Relaxed structures: TiTaO4

In TiTaO4, every Ti atom was replaced by Al or Sc. Each began in the structure of TiTaO4, and the atoms and the lattice relaxed within its symmetry.

ScTaO4 (P-4m2), held on the lattice of TiTaO4, relaxed in PBE (VASP):
{"group": "P-4m2", "cell": {"a": 3.492, "c": 5.179}, "sites": [["O", "2g", 0, 0.5, 0.2092], ["O", "2g", 0, 0.5, 0.6808], ["Sc", "1a", 0, 0, 0], ["Ta", "1c", 0.5, 0.5, 0.5]]}
